Relaxed structures: TiO2

The amount of Cl in TiO2 was varied, by putting it in place of one O atom (2-fold site) in cells of 36, 24 and 12 atoms. In each cell the atoms and the lattice relaxed.

Cl substituting for O (2-fold site) in TiO2 (I4/mmm), 4.17% Cl, relaxed in LDA (VASP):
36
Lattice="-4.4084 4.408 -5.6442 4.2612 4.2607 -5.6442 4.4084 -4.408 -5.6442" pbc="T T T"
Ti 4.253 1.727 -13.092
O 5.677 2.829 -13.149
O 2.888 2.888 -13.063
Ti 1.727 4.253 -13.09
O 2.829 5.676 -13.148
Ti 2.523 -0.026 -11.273
O 4.355 1.175 -11.274
O 7.237 1.268 -11.31
Ti -0.028 2.524 -11.273
O 1.175 4.354 -11.273
O 1.268 7.237 -11.31
O 1.342 1.344 -11.226
O 5.718 -0.191 -9.407
O 3.086 -0.08 -9.407
Ti 4.632 1.44 -9.407
Cl 3.007 3.008 -9.407
O -0.087 3.088 -9.407
Ti 1.445 4.635 -9.407
O -0.189 5.719 -9.407
O 1.342 1.344 -7.588
O 4.398 -1.398 -7.509
Ti 2.523 -0.026 -7.541
O 4.355 1.175 -7.54
Ti -0.028 2.524 -7.541
O -1.397 4.395 -7.509
O 1.175 4.354 -7.542
O 2.888 2.888 -5.751
O 3.011 -0.013 -5.661
Ti 4.253 1.727 -5.723
O -0.01 3.01 -5.661
Ti 1.727 4.253 -5.724
O 1.586 -1.536 -3.763
Ti 2.549 -0.013 -3.763
O 1.272 1.268 -3.763
O -1.533 1.588 -3.763
Ti -0.004 2.545 -3.763

Cl substituting for O (2-fold site) in TiO2 (I4/mmm), 6.25% Cl, relaxed in LDA (VASP):
24
Lattice="-4.4844 4.4824 1.8741 4.2504 4.2436 1.8857 -0.0092 0.005 -7.5329" pbc="T T T"
Cl 2.966 2.974 -5.672
O -0.099 3.079 -5.658
O -2.914 2.957 -5.616
O 1.316 1.327 -3.8
Ti -0.058 2.528 -3.778
O 1.214 4.315 -3.767
O -1.4 4.387 -3.758
Ti 0.1 5.916 -3.691
O 2.9 2.9 -1.874
O -0.022 3.029 -1.892
Ti 1.698 4.237 -1.859
Ti -1.973 4.458 -1.888
O -0.173 5.64 -1.857
O 2.779 5.689 -1.856
O -1.536 1.595 -0.056
Ti -0.006 2.55 0.002
O 1.144 4.308 -0.032
O -1.467 4.462 0
Ti -0.237 6.186 -0.039
O 1.209 7.262 -0.017
Ti 1.447 4.597 1.812
Ti -1.927 4.454 1.892
O -3.212 5.749 1.911
O -0.175 5.684 1.876

Cl substituting for O (2-fold site) in TiO2 (I4/mmm), 12.5% Cl, relaxed in LDA (VASP):
12
Lattice="0 0 -3.783 4.7535 -4.753 1.8915 -4.1816 -4.1811 1.8915" pbc="T T T"
Ti 1.857 -4.348 -1.891
Ti -1.667 -4.221 -1.891
O 0.192 -3.213 -1.891
O -2.993 -2.993 -1.891
O -1.04 -7.264 0
Ti 0.531 -6.42 0
O 1.54 -4.56 0
O -1.15 -4.252 0
Ti 0.403 -2.893 0
Cl -1.168 -1.17 0
O 0.501 -5.903 1.891
O -2.51 -5.794 1.891
